Y6Zn3AlGa2 (Immm)

This crystal was derived from Y2ZnAl (Fm-3m) by replacing 66.7% of the Al by Ga in an ordered pattern.

Our DFT code relaxed the cell in r2SCAN, with our DFT code's soft PAW datasets, plane waves to 500 eV, Gaussian smearing of 0.1 eV. A copy was also relaxed with PBEsol (our DFT code), the machine-learned potential SevenNet-l3i5 and SG4 (VASP).

Computing times, on virtual CPUs of a shared AMD EPYC server
Method | k-points | One run
r2SCAN (our DFT code) | 7×7×7 | 2.6 min on 1 CPU
PBEsol (our DFT code) | 7×7×7 | 60 s on 1 CPU
SG4 (VASP) | 7×7×7 | not given
r2SCAN (our DFT code, second run) | 7×7×7 | 86 s on 1 CPU
SevenNet-l3i5 | n/a | under 1 s on 1 CPU
One run is the wall time to compute the 12-atom cell from scratch, at fixed geometry with those k-points, plus any analysis of its bands, orbitals and charges, which differs between methods.

SG4 is a GGA for solids, built on the semiclassical atom's expansion to fourth order. The density of states is a broadened average over interpolated bands, and can be 20% or more from the value at the Fermi level itself.

data_Y6Zn3AlGa2
_symmetry_space_group_name_H-M 'Immm'
_symmetry_Int_Tables_number 71
_cell_length_a 5.041
_cell_length_b 7.157
_cell_length_c 15.155
_cell_angle_alpha 90
_cell_angle_beta 90
_cell_angle_gamma 90
loop_
_atom_site_label
_atom_site_fract_x
_atom_site_fract_y
_atom_site_fract_z
Ga1 0.5 0 0.1666
Al1 0 0.5 0
Zn1 0 0 0
Zn2 0 0 0.3387
Y1 0 0.2485 0.1681
Y2 0.5 0.2464 0

Formation energy (eV/atom): r2SCAN gives −0.527, PBEsol gives −0.487, SevenNet-l3i5 gives −0.483, SG4 gives −0.485
Volume per atom (Å³): r2SCAN gives 22.78, PBEsol gives 22.02, SevenNet-l3i5 gives 23.12, SG4 gives 22.08
Bulk modulus (GPa): PBEsol gives 70, SevenNet-l3i5 gives 64
Density of states within 0.4 eV of E_F (states/eV per atom): r2SCAN gives 0.56, PBEsol gives 0.64, SG4 gives 0.63
Shear modulus (GPa): PBEsol gives 43, SevenNet-l3i5 gives 21
Debye temperature from elasticity (K): PBEsol gives 324, SevenNet-l3i5 gives 233

It has no band gap in r2SCAN, and the states at the Fermi level are mainly Y d.

At 0 K, r2SCAN finds no imaginary vibration at the zone centre.